Hexagonal Zr7V from first principles

This crystal was built from Ti7V (P-6m2; itself made from Ti by substitution) by replacing Ti by Zr.

How was it computed?
VASP relaxed the cell in PBEsol, with PBE PAW potentials (V_sv, Zr_sv), a 500 eV cutoff, Gaussian smearing of 0.1 eV. A copy was also relaxed with the machine-learned potential PET-OMat-S.

Computing times, on virtual CPUs of a shared server
Method | k-points | Work | Runs | Total CPU time
PBEsol (VASP) | 13×13×2 or 14×14×2 | 5 cells of 8 atoms, relaxed | 28 | 5.1 h
PET-OMat-S | n/a | 5 cells of 8 atoms, relaxed, some with phonons and elastic constants | 113 | 0.7 min
This crystal was computed as one of a series. A total includes any relaxation, mostly from another method's geometry, and further runs for band edges, spin states, other properties or references, whose cells and meshes can differ.

The density of states is a broadened average over interpolated bands, and can be 20% or more from the value at the Fermi level itself. The spins were started parallel, and another order may lie lower.

Where are the atoms?
data_Zr7V
_symmetry_space_group_name_H-M 'P-6m2'
_symmetry_Int_Tables_number 187
_cell_length_a 3.171
_cell_length_b 3.171
_cell_length_c 19.717
_cell_angle_alpha 90
_cell_angle_beta 90
_cell_angle_gamma 120
loop_
_atom_site_label
_atom_site_fract_x
_atom_site_fract_y
_atom_site_fract_z
Zr1 0.3333 0.6667 0.1304
Zr2 0.6667 0.3333 0
Zr3 0.6667 0.3333 0.2597
Zr4 0.3333 0.6667 0.3923
V1 0.6667 0.3333 0.5

What does the calculation predict?
Property | PBEsol | PET-OMat-S
Formation energy (eV/atom) | 0.109 | 0.107
Spin moment per atom (μB) | 0.17 | n/a
Volume per atom (Å³) | 21.46 | 22.36
Bulk modulus (GPa) | n/a | 93
Density of states at E_F (states/eV per atom) | 0.99 | n/a

It has no band gap in PBEsol, and the states at the Fermi level are mainly Zr d and V d.

What is known of its stability?
At 0 K, PET-OMat-S finds no imaginary vibration in a supercell of 32 atoms. In PBEsol it is unstable against its elements.